Relaxed structures: Fe4CoSn2

Hydrostatic pressure was applied to Fe4CoSn2. The atoms and the lattice relaxed at each pressure.

Fe4CoSn2 (R-3m), spin-polarized, relaxed in r2SCAN (VASP):
{"group": "R-3m", "cell": {"a": 4.257, "c": 18.923}, "sites": [["Co", "3a", 0, 0, 0], ["Fe", "6c", 0, 0, 0.1345], ["Fe", "6c", 0, 0, 0.439], ["Sn", "6c", 0, 0, 0.2774]]}

Fe4CoSn2 (R-3m), at 3 GPa, spin-polarized, relaxed in r2SCAN (VASP):
{"group": "R-3m", "cell": {"a": 4.232, "c": 18.752}, "sites": [["Co", "3a", 0, 0, 0], ["Fe", "6c", 0, 0, 0.1348], ["Fe", "6c", 0, 0, 0.4386], ["Sn", "6c", 0, 0, 0.2778]]}

Fe4CoSn2 (R-3m), at 3 GPa, spin-polarized, relaxed in PBEsol (VASP):
{"group": "R-3m", "cell": {"a": 4.135, "c": 18.625}, "sites": [["Co", "3a", 0, 0, 0], ["Fe", "6c", 0, 0, 0.1393], ["Fe", "6c", 0, 0, 0.4379], ["Sn", "6c", 0, 0, 0.2786]]}

Fe4CoSn2 (R-3m), at 6 GPa, spin-polarized, relaxed in r2SCAN (VASP):
{"group": "R-3m", "cell": {"a": 4.207, "c": 18.605}, "sites": [["Co", "3a", 0, 0, 0], ["Fe", "6c", 0, 0, 0.1351], ["Fe", "6c", 0, 0, 0.4383], ["Sn", "6c", 0, 0, 0.2781]]}

Fe4CoSn2 (R-3m), at 6 GPa, spin-polarized, relaxed in PBEsol (VASP):
{"group": "R-3m", "cell": {"a": 4.115, "c": 18.458}, "sites": [["Co", "3a", 0, 0, 0], ["Fe", "6c", 0, 0, 0.1397], ["Fe", "6c", 0, 0, 0.4374], ["Sn", "6c", 0, 0, 0.279]]}

Fe4CoSn2 (R-3m), at 12 GPa, spin-polarized, relaxed in r2SCAN (VASP):
{"group": "R-3m", "cell": {"a": 4.164, "c": 18.352}, "sites": [["Co", "3a", 0, 0, 0], ["Fe", "6c", 0, 0, 0.1356], ["Fe", "6c", 0, 0, 0.4377], ["Sn", "6c", 0, 0, 0.2786]]}

Fe4CoSn2 (R-3m), at 12 GPa, spin-polarized, relaxed in PBEsol (VASP):
{"group": "R-3m", "cell": {"a": 4.08, "c": 18.201}, "sites": [["Co", "3a", 0, 0, 0], ["Fe", "6c", 0, 0, 0.1399], ["Fe", "6c", 0, 0, 0.4367], ["Sn", "6c", 0, 0, 0.2795]]}
